CuCr5Se8 (F-43m)

The starting structure is a calculated one, made by putting other elements into a structure from the Materials Project or the Crystallography Open Database and relaxing it with the learned potential PET-OMat.

r2SCAN: meta-GGA DFT (VASP), gave the structure
PBEsol: plane-wave DFT (VASP), relaxed for itself
MACE-MPA-0: machine-learned potential, relaxed for itself

Computing times, on virtual CPUs of a shared Intel Xeon server
Method | k-points | One run
r2SCAN (VASP) | 5×5×5 | not given
r2SCAN (GPAW) | 5×5×5 | 14 min on 8 CPUs
PBEsol (VASP) | 5×5×5 | not given
LAK (VASP) | 5×5×5 | not given
r2SCAN-L (VASP) | 5×5×5 | not given
HSE06 (VASP) | 3×3×3 | not given
MACE-MPA-0 | n/a | under 1 s on 1 CPU
PBEsol+DMFT (w2dynamics) | 6×6×6 | not given
One run is the wall time to compute the 14-atom cell from scratch, at fixed geometry with those k-points, plus any analysis of its bands, orbitals and charges, which differs between methods. DMFT's k-points and times are for primitive cells, which can have fewer atoms, and one run covers its bands and all the iterations of its loop.

The density of states is a broadened average over interpolated bands, and can be 20% or more from the value at the Fermi level itself. Bulk CuCr5Se8 was computed with parallel spins. At its relaxed geometry under PBEsol, the lower of two antiparallel starts ends about 95 meV per magnetic atom higher, and no other order was tried.

The crystal is cubic (F-43m). Its primitive cell in POSCAR format:
CuCr5Se8
1.0
-3.7073 -3.7073 5.2429
0 -7.4146 0
3.7073 -3.7073 5.2429
Cr Cu Se
5 1 8
Direct
0.75 0.75 0.75
0.3726 0.8823 0.3726
0.3726 0.3726 0.8823
0.3726 0.3726 0.3726
0.8823 0.3726 0.3726
0 0 0
0.6159 0.1524 0.6159
0.6159 0.6159 0.1524
0.6159 0.6159 0.6159
0.1524 0.6159 0.6159
0.1325 0.6025 0.1325
0.1325 0.1325 0.6025
0.1325 0.1325 0.1325
0.6025 0.1325 0.1325

Property | r2SCAN | PBEsol | MACE-MPA-0
Formation energy (eV/atom) | −0.754 | −0.423 | −0.474
Spin moment per atom (μB) | 1.07 | 1.07 | n/a
Volume per atom (Å³) | 20.59 | 19.68 | 21.02
Bulk modulus (GPa) | n/a | n/a | 68
Density of states within 0.4 eV of E_F (states/eV per atom) | 0.28 | 0.30 | n/a

It has no band gap in r2SCAN, and the states at the Fermi level are mainly Cr d and Se p. Dynamical mean-field theory (PBEsol+DMFT in w2dynamics; U = 4.5 eV and J = 0.7 eV on Cr d; a static U of 3 eV on Se p) describes the paramagnet at 600 K. Such results depend on U and J, and some true Mott insulators stay metals. The paramagnet is a bad metal, in which d electrons of Cr scatter too strongly to form quasiparticles, so it has no mass enhancement. It has unscreened d moments of up to 3.9 μB.

At 0 K, MACE-MPA-0 finds no imaginary vibration at the zone centre.